Relaxed structures: Ta8W

One point defect at a time was put into Ta8W: Ta vacancy (14-fold site); Ta vacancy (8-fold site); N interstitial. The perfect cell has 27 atoms. Its lattice was held, and the atoms relaxed.

Ta8W (I4/mmm), relaxed in r2SCAN+D3(BJ)-ATM:
{"group": "I4/mmm", "cell": {"a": 9.855, "c": 3.27}, "sites": [["Ta", "8h", 0.163, 0.163, 0.5], ["Ta", "8i", 0, 0.3343, 0], ["W", "2a", 0, 0, 0]]}

A neutral Ta vacancy (14-fold site) in Ta8W (I4/mmm), 27-atom cell, relaxed in r2SCAN:
{"group": "Fmm2", "cell": {"a": 9.833, "b": 13.973, "c": 13.973}, "sites": [["Ta", "4a", 0, 0, 0.6734], ["Ta", "8c", 0, 0.165, 0.8298], ["Ta", "8c", 0, 0.1712, 0.4999], ["Ta", "8c", 0, 0.1721, 0.1721], ["Ta", "8d", 0.1586, 0, 0.1644], ["Ta", "8d", 0.1594, 0, 0.4958], ["Ta", "16e", 0.1586, 0.1591, 0.0015], ["Ta", "16e", 0.1701, 0.1615, 0.3352], ["Ta", "16e", 0.1709, 0.1646, 0.6644], ["W", "4a", 0, 0, 0.331], ["W", "8d", 0.1651, 0, 0.8352]]}

A neutral Ta vacancy (14-fold site) in Ta8W (I4/mmm), 27-atom cell, relaxed in PBEsol:
{"group": "Fmm2", "cell": {"a": 9.779, "b": 13.868, "c": 13.868}, "sites": [["Ta", "4a", 0, 0, 0.6726], ["Ta", "8c", 0, 0.1647, 0.8302], ["Ta", "8c", 0, 0.1707, 0.4997], ["Ta", "8c", 0, 0.1714, 0.1718], ["Ta", "8d", 0.1595, 0, 0.1647], ["Ta", "8d", 0.16, 0, 0.4961], ["Ta", "16e", 0.1591, 0.1594, 0.0013], ["Ta", "16e", 0.1698, 0.1621, 0.3351], ["Ta", "16e", 0.1702, 0.1648, 0.6647], ["W", "4a", 0, 0, 0.3313], ["W", "8d", 0.1654, 0, 0.8349]]}

A neutral Ta vacancy (14-fold site) in Ta8W (I4/mmm), 27-atom cell, relaxed in r2SCAN+D3(BJ)-ATM:
{"group": "Fmm2", "cell": {"a": 9.811, "b": 13.937, "c": 13.937}, "sites": [["Ta", "4a", 0, 0, 0.6732], ["Ta", "8c", 0, 0.1649, 0.8299], ["Ta", "8c", 0, 0.1712, 0.4999], ["Ta", "8c", 0, 0.172, 0.172], ["Ta", "8d", 0.1584, 0, 0.1642], ["Ta", "8d", 0.1596, 0, 0.4959], ["Ta", "16e", 0.1585, 0.1589, 0.0015], ["Ta", "16e", 0.1701, 0.1616, 0.3352], ["Ta", "16e", 0.1708, 0.1646, 0.6645], ["W", "4a", 0, 0, 0.331], ["W", "8d", 0.1649, 0, 0.8354]]}

A neutral Ta vacancy (8-fold site) in Ta8W (I4/mmm), 27-atom cell, relaxed in r2SCAN:
{"group": "Imm2", "cell": {"a": 9.833, "b": 9.881, "c": 9.881}, "sites": [["Ta", "2a", 0, 0, 0.9906], ["Ta", "4c", 0.1576, 0.5, 0.8322], ["Ta", "4c", 0.1719, 0.5, 0.5044], ["Ta", "4d", 0, 0.3309, 0.6622], ["Ta", "4d", 0, 0.3333, 0.0067], ["Ta", "4d", 0, 0.3454, 0.3301], ["Ta", "8e", 0.1583, 0.1588, 0.1748], ["Ta", "8e", 0.162, 0.1578, 0.4981], ["Ta", "8e", 0.1701, 0.1665, 0.8288], ["W", "2a", 0, 0, 0.6703], ["W", "4c", 0.1689, 0.5, 0.1644]]}

A neutral Ta vacancy (8-fold site) in Ta8W (I4/mmm), 27-atom cell, relaxed in PBEsol:
{"group": "Imm2", "cell": {"a": 9.779, "b": 9.807, "c": 9.807}, "sites": [["Ta", "2b", 0, 0.5, 0.9915], ["Ta", "4c", 0.1587, 0, 0.8327], ["Ta", "4c", 0.1709, 0, 0.5036], ["Ta", "4d", 0, 0.1557, 0.3302], ["Ta", "4d", 0, 0.1666, 0.0062], ["Ta", "4d", 0, 0.169, 0.663], ["Ta", "8e", 0.1594, 0.3405, 0.1737], ["Ta", "8e", 0.1619, 0.342, 0.498], ["Ta", "8e", 0.1699, 0.3334, 0.8296], ["W", "2b", 0, 0.5, 0.6705], ["W", "4c", 0.1689, 0, 0.1645]]}

A neutral Ta vacancy (8-fold site) in Ta8W (I4/mmm), 27-atom cell, relaxed in r2SCAN+D3(BJ)-ATM:
{"group": "Imm2", "cell": {"a": 9.811, "b": 9.855, "c": 9.855}, "sites": [["Ta", "2b", 0, 0.5, 0.9908], ["Ta", "4c", 0.1579, 0, 0.8323], ["Ta", "4c", 0.1718, 0, 0.5043], ["Ta", "4d", 0, 0.1549, 0.3303], ["Ta", "4d", 0, 0.1667, 0.0066], ["Ta", "4d", 0, 0.1691, 0.6623], ["Ta", "8e", 0.1582, 0.3413, 0.1749], ["Ta", "8e", 0.1618, 0.3422, 0.4978], ["Ta", "8e", 0.1701, 0.3334, 0.8289], ["W", "2b", 0, 0.5, 0.6701], ["W", "4c", 0.1689, 0, 0.1643]]}

A neutral N interstitial in Ta8W (I4/mmm), 27-atom cell, relaxed in r2SCAN:
28
Lattice="-4.9403 -4.9403 -4.9164 4.9403 4.9403 -4.9164 4.9403 -4.9403 4.9164" pbc="T T T"
Ta 1.658 -1.603 -8.119
N 3.24 -1.644 -6.555
Ta 3.265 0.364 -6.555
Ta 1.658 -1.603 -4.991
Ta 4.815 -1.636 -4.997
Ta 4.965 1.68 -4.864
W 4.949 4.891 -4.889
Ta 3.31 -6.551 -3.26
Ta 0.025 -3.26 -3.33
Ta 3.304 -3.346 -3.27
Ta 6.481 -3.28 -3.326
Ta 6.515 -0.061 -3.317
W 0.009 -0.049 -3.305
Ta 3.278 0.011 -3.266
Ta -0.125 -6.577 -3.197
Ta 1.616 -4.931 -1.639
W 4.912 -4.926 -1.639
Ta 1.6 -1.62 -1.639
Ta 4.892 -1.633 -1.639
Ta 4.908 1.622 -1.639
Ta 3.31 -6.551 -0.017
Ta 3.304 -3.346 -0.007
Ta 6.481 -3.28 0.048
Ta 6.515 -0.061 0.04
Ta 3.278 0.011 -0.012
Ta 3.295 -6.582 3.278
Ta 3.304 -3.651 3.278
Ta 6.527 -3.339 3.278

A neutral N interstitial in Ta8W (I4/mmm), 27-atom cell, relaxed in PBEsol:
28
Lattice="-4.9033 -4.9033 -4.8897 4.9033 4.9033 -4.8897 4.9033 -4.9033 4.8897" pbc="T T T"
Ta 1.646 -1.594 -8.077
N 3.219 -1.632 -6.52
Ta 3.241 0.366 -6.52
Ta 1.646 -1.594 -4.962
Ta 4.784 -1.628 -4.968
W 4.914 4.854 -4.857
Ta 4.927 1.673 -4.84
Ta 3.274 -3.317 -3.253
Ta 6.435 -3.253 -3.307
Ta 0.024 -3.23 -3.31
Ta 6.467 -0.059 -3.301
W 0.01 -0.05 -3.292
Ta -0.119 -6.531 -3.182
Ta 3.28 -6.508 -3.245
Ta 3.249 0.012 -3.246
Ta 1.61 -4.892 -1.63
W 4.871 -4.888 -1.63
Ta 1.591 -1.613 -1.63
Ta 4.856 -1.627 -1.63
Ta 8.171 -1.628 -1.63
Ta 4.869 1.613 -1.63
Ta 3.28 -6.508 -0.015
Ta 3.274 -3.317 -0.006
Ta 6.435 -3.253 0.047
Ta 6.467 -0.059 0.041
Ta 3.249 0.012 -0.013
Ta 3.279 -3.63 3.26
Ta 6.482 -3.312 3.26

A neutral N interstitial in Ta8W (I4/mmm), 27-atom cell, relaxed in r2SCAN+D3(BJ)-ATM:
28
Lattice="-4.9274 -4.9274 -4.9055 4.9274 4.9274 -4.9055 4.9274 -4.9274 4.9055" pbc="T T T"
Ta 1.653 -1.6 -8.102
N 3.232 -1.64 -6.541
Ta 3.257 0.365 -6.541
Ta 1.653 -1.6 -4.979
Ta 4.804 -1.632 -4.985
Ta 4.952 1.676 -4.853
W 4.936 4.879 -4.877
Ta 3.3 -6.535 -3.253
Ta 0.025 -3.251 -3.323
Ta 3.294 -3.336 -3.263
Ta 6.464 -3.271 -3.318
Ta 6.498 -0.061 -3.31
W 0.009 -0.049 -3.299
Ta 3.269 0.011 -3.259
Ta -0.123 -6.56 -3.19
Ta 1.612 -4.918 -1.635
W 4.899 -4.913 -1.635
Ta 1.597 -1.617 -1.635
Ta 4.879 -1.63 -1.635
Ta 4.895 1.618 -1.635
Ta 3.3 -6.535 -0.017
Ta 3.294 -3.336 -0.007
Ta 6.464 -3.271 0.048
Ta 6.498 -0.061 0.04
Ta 3.269 0.011 -0.012
Ta 3.285 -6.565 3.27
Ta 3.295 -3.643 3.27
Ta 6.511 -3.329 3.27
